Relaxed structures: Na3OCl

One point defect at a time was put into Na3OCl: O vacancy; Cl vacancy; Li interstitial. The perfect cell has 40 atoms. Its lattice was held, and the atoms relaxed.

Na3OCl (Pm-3m), relaxed in r2SCAN:
{"group": "Pm-3m", "cell": {"a": 4.466}, "sites": [["Cl", "1b", 0.5, 0.5, 0.5], ["Na", "3d", 0, 0, 0.5], ["O", "1a", 0, 0, 0]]}

Na3OCl (Pm-3m), relaxed in LDA:
{"group": "Pm-3m", "cell": {"a": 4.379}, "sites": [["Cl", "1b", 0.5, 0.5, 0.5], ["Na", "3d", 0, 0, 0.5], ["O", "1a", 0, 0, 0]]}

Na3OCl (Pm-3m), relaxed in r2SCAN+D3(BJ)-ATM:
{"group": "Pm-3m", "cell": {"a": 4.438}, "sites": [["Cl", "1b", 0.5, 0.5, 0.5], ["Na", "3d", 0, 0, 0.5], ["O", "1a", 0, 0, 0]]}

A neutral O vacancy in Na3OCl (Pm-3m), 40-atom cell, relaxed in r2SCAN:
{"group": "Pm-3m", "cell": {"a": 8.932}, "sites": [["Cl", "8g", 0.2529, 0.2529, 0.2529], ["Na", "6e", 0, 0, 0.2563], ["Na", "6f", 0.2507, 0.5, 0.5], ["Na", "12h", 0, 0.251, 0.5], ["O", "1b", 0.5, 0.5, 0.5], ["O", "3c", 0, 0.5, 0.5], ["O", "3d", 0, 0, 0.5]]}

A neutral O vacancy in Na3OCl (Pm-3m), 40-atom cell, relaxed in LDA:
{"group": "Pm-3m", "cell": {"a": 8.759}, "sites": [["Cl", "8g", 0.2522, 0.2522, 0.2522], ["Na", "6e", 0, 0, 0.2551], ["Na", "6f", 0.2505, 0.5, 0.5], ["Na", "12h", 0, 0.2508, 0.5], ["O", "1b", 0.5, 0.5, 0.5], ["O", "3c", 0, 0.5, 0.5], ["O", "3d", 0, 0, 0.5]]}

A neutral O vacancy in Na3OCl (Pm-3m), 40-atom cell, relaxed in r2SCAN+D3(BJ)-ATM:
{"group": "Pm-3m", "cell": {"a": 8.876}, "sites": [["Cl", "8g", 0.2528, 0.2528, 0.2528], ["Na", "6e", 0, 0, 0.2555], ["Na", "6f", 0.2506, 0.5, 0.5], ["Na", "12h", 0, 0.2509, 0.5], ["O", "1b", 0.5, 0.5, 0.5], ["O", "3c", 0, 0.5, 0.5], ["O", "3d", 0, 0, 0.5]]}

A neutral Cl vacancy in Na3OCl (Pm-3m), 40-atom cell, relaxed in r2SCAN:
{"group": "Pm-3m", "cell": {"a": 8.932}, "sites": [["Cl", "1b", 0.5, 0.5, 0.5], ["Cl", "3c", 0, 0.5, 0.5], ["Cl", "3d", 0, 0, 0.5], ["Na", "12i", 0, 0.253, 0.253], ["Na", "12j", 0.2501, 0.2501, 0.5], ["O", "8g", 0.2501, 0.2501, 0.2501]]}

A neutral Cl vacancy in Na3OCl (Pm-3m), 40-atom cell, relaxed in LDA:
{"group": "Pm-3m", "cell": {"a": 8.759}, "sites": [["Cl", "1b", 0.5, 0.5, 0.5], ["Cl", "3c", 0, 0.5, 0.5], ["Cl", "3d", 0, 0, 0.5], ["Na", "12i", 0, 0.2539, 0.2539], ["Na", "12j", 0.2502, 0.2502, 0.5], ["O", "8g", 0.25, 0.25, 0.25]]}

A neutral Cl vacancy in Na3OCl (Pm-3m), 40-atom cell, relaxed in r2SCAN+D3(BJ)-ATM:
{"group": "Pm-3m", "cell": {"a": 8.876}, "sites": [["Cl", "1b", 0.5, 0.5, 0.5], ["Cl", "3c", 0, 0.5, 0.5], ["Cl", "3d", 0, 0, 0.5], ["Na", "12i", 0, 0.2528, 0.2528], ["Na", "12j", 0.2501, 0.2501, 0.5], ["O", "8g", 0.2501, 0.2501, 0.2501]]}

A neutral Li interstitial in Na3OCl (Pm-3m), 40-atom cell, relaxed in r2SCAN:
{"group": "P4/mmm", "cell": {"a": 8.932, "c": 8.932}, "sites": [["Cl", "2g", 0, 0, 0.2616], ["Cl", "2h", 0.5, 0.5, 0.2363], ["Cl", "4i", 0, 0.5, 0.2508], ["Li", "1a", 0, 0, 0], ["Na", "4l", 0, 0.3034, 0], ["Na", "4m", 0, 0.2523, 0.5], ["Na", "4n", 0.267, 0.5, 0], ["Na", "4o", 0.251, 0.5, 0.5], ["Na", "8r", 0.2455, 0.2455, 0.2508], ["O", "4j", 0.2425, 0.2425, 0], ["O", "4k", 0.2498, 0.2498, 0.5]]}

A neutral Li interstitial in Na3OCl (Pm-3m), 40-atom cell, relaxed in LDA:
{"group": "P4/mmm", "cell": {"a": 8.759, "c": 8.759}, "sites": [["Cl", "2g", 0, 0, 0.2622], ["Cl", "2h", 0.5, 0.5, 0.2369], ["Cl", "4i", 0, 0.5, 0.2516], ["Li", "1a", 0, 0, 0], ["Na", "4l", 0, 0.304, 0], ["Na", "4m", 0, 0.2526, 0.5], ["Na", "4n", 0.2672, 0.5, 0], ["Na", "4o", 0.2512, 0.5, 0.5], ["Na", "8r", 0.2454, 0.2454, 0.2507], ["O", "4j", 0.2424, 0.2424, 0], ["O", "4k", 0.2499, 0.2499, 0.5]]}

A neutral Li interstitial in Na3OCl (Pm-3m), 40-atom cell, relaxed in r2SCAN+D3(BJ)-ATM:
{"group": "P4/mmm", "cell": {"a": 8.876, "c": 8.876}, "sites": [["Cl", "2g", 0, 0, 0.2626], ["Cl", "2h", 0.5, 0.5, 0.2375], ["Cl", "4i", 0, 0.5, 0.2516], ["Li", "1a", 0, 0, 0], ["Na", "4l", 0, 0.3039, 0], ["Na", "4m", 0, 0.2525, 0.5], ["Na", "4n", 0.2671, 0.5, 0], ["Na", "4o", 0.2514, 0.5, 0.5], ["Na", "8r", 0.2453, 0.2453, 0.2508], ["O", "4j", 0.2423, 0.2423, 0], ["O", "4k", 0.2499, 0.2499, 0.5]]}
